Relaxed structures: Cs2NaSbCl6

One point defect at a time was put into Cs2NaSbCl6: Cs vacancy; Na interstitial. The perfect cell has 30 atoms. Its lattice was held, and the atoms relaxed.

Cs2NaSbCl6 (Fm-3m), relaxed in r2SCAN:
{"group": "Fm-3m", "cell": {"a": 10.783}, "sites": [["Cl", "24e", 0, 0, 0.2543], ["Cs", "8c", 0.25, 0.25, 0.25], ["Na", "4a", 0, 0, 0], ["Sb", "4b", 0, 0, 0.5]]}

A neutral Cs vacancy in Cs2NaSbCl6 (Fm-3m), 30-atom cell, spin-polarized, relaxed in r2SCAN:
{"group": "I-4m2", "cell": {"a": 7.625, "c": 32.349}, "sites": [["Cl", "4e", 0, 0, 0.0821], ["Cl", "4e", 0, 0, 0.2547], ["Cl", "4e", 0, 0, 0.4148], ["Cl", "8g", 0.2454, 0.2454, 0], ["Cl", "16j", 0.2352, 0.2462, 0.3363], ["Cs", "2c", 0, 0.5, 0.25], ["Cs", "4f", 0, 0.5, 0.0823], ["Cs", "4f", 0, 0.5, 0.5846], ["Na", "2b", 0, 0, 0.5], ["Na", "4e", 0, 0, 0.1691], ["Sb", "2a", 0, 0, 0], ["Sb", "4e", 0, 0, 0.3332]]}

A neutral Cs vacancy in Cs2NaSbCl6 (Fm-3m), 30-atom cell, spin-polarized, relaxed in PBEsol:
{"group": "I-4m2", "cell": {"a": 7.574, "c": 32.135}, "sites": [["Cl", "4e", 0, 0, 0.0818], ["Cl", "4e", 0, 0, 0.2549], ["Cl", "4e", 0, 0, 0.4154], ["Cl", "8g", 0.2448, 0.2448, 0], ["Cl", "16j", 0.2348, 0.2478, 0.3377], ["Cs", "2c", 0, 0.5, 0.25], ["Cs", "4f", 0, 0.5, 0.0824], ["Cs", "4f", 0, 0.5, 0.585], ["Na", "2b", 0, 0, 0.5], ["Na", "4e", 0, 0, 0.1696], ["Sb", "2a", 0, 0, 0], ["Sb", "4e", 0, 0, 0.334]]}

A neutral Na interstitial in Cs2NaSbCl6 (Fm-3m), 30-atom cell, spin-polarized, relaxed in r2SCAN:
31
Lattice="0 -5.3916 -5.3916 0 -5.3916 5.3916 -16.1747 0 5.3916" pbc="T T T"
Cl -5.05 -5.23 -2.888
Cl -0.214 -5.308 -2.572
Cl -8.088 -5.395 -0.614
Cl -5.543 -8.353 -0.443
Na -5.412 -5.611 -0.16
Na -0.034 -10.636 0.078
Sb -11.009 -5.316 0.066
Sb -0.048 -5.254 0.067
Cl -0.115 -2.584 0.053
Cl -2.678 -5.46 0.153
Cl -5.072 -2.809 0.252
Cl -13.503 -4.951 0.423
Cs -8.062 -8.26 2.238
Cs -7.821 -3.735 2.318
Cl -10.7 -6.062 2.541
Cl -5.421 -6.02 2.622
Cs -2.593 -8.045 2.732
Na -9.5 -1.089 2.732
Cs -13.777 -7.785 2.815
Cs -2.623 -2.67 2.774
Cs -13.517 -2.339 2.949
Cl -10.117 -2.925 4.625
Na -10.872 -5.316 5.221
Cl -2.737 -5.335 5.205
Cl -13.608 -5.096 5.273
Sb -5.331 -5.607 5.372
Cl -16.148 -7.888 5.534
Cl -7.98 -5.89 5.772
Cl -10.918 -7.699 6.25
Cl -16.083 -5.196 8.126
Cl -11.224 -4.53 8.199

A neutral Na interstitial in Cs2NaSbCl6 (Fm-3m), 30-atom cell, spin-polarized, relaxed in PBEsol:
31
Lattice="0 -5.3558 -5.3558 0 -5.3558 5.3558 -16.0675 0 5.3558" pbc="T T T"
Cl -4.965 -5.149 -2.87
Cl -0.291 -5.311 -2.537
Cl -8.07 -5.313 -0.633
Cl -5.567 -8.331 -0.51
Na -5.382 -5.594 -0.172
Sb -10.886 -5.248 0.047
Cl -0.165 -2.555 0.042
Na -0.025 -10.547 0.096
Sb -0.052 -5.201 0.087
Cl -2.664 -5.467 0.252
Cl -4.988 -2.807 0.313
Cl -13.395 -4.976 0.482
Cs -8.015 -8.271 2.134
Cs -7.776 -3.75 2.285
Cl -10.544 -6.073 2.494
Cl -5.454 -6.069 2.633
Cs -2.564 -7.978 2.745
Na -9.474 -1.089 2.691
Cs -13.675 -7.674 2.823
Cs -2.595 -2.629 2.782
Cs -13.439 -2.274 2.948
Cl -10.006 -2.899 4.593
Na -10.799 -5.289 5.125
Cl -2.724 -5.276 5.079
Cl -13.526 -4.989 5.182
Sb -5.3 -5.595 5.324
Cl -15.972 -7.818 5.57
Cl -7.924 -5.916 5.752
Cl -10.914 -7.648 6.203
Cl -15.913 -5.083 8.08
Cl -11.17 -4.461 8.158
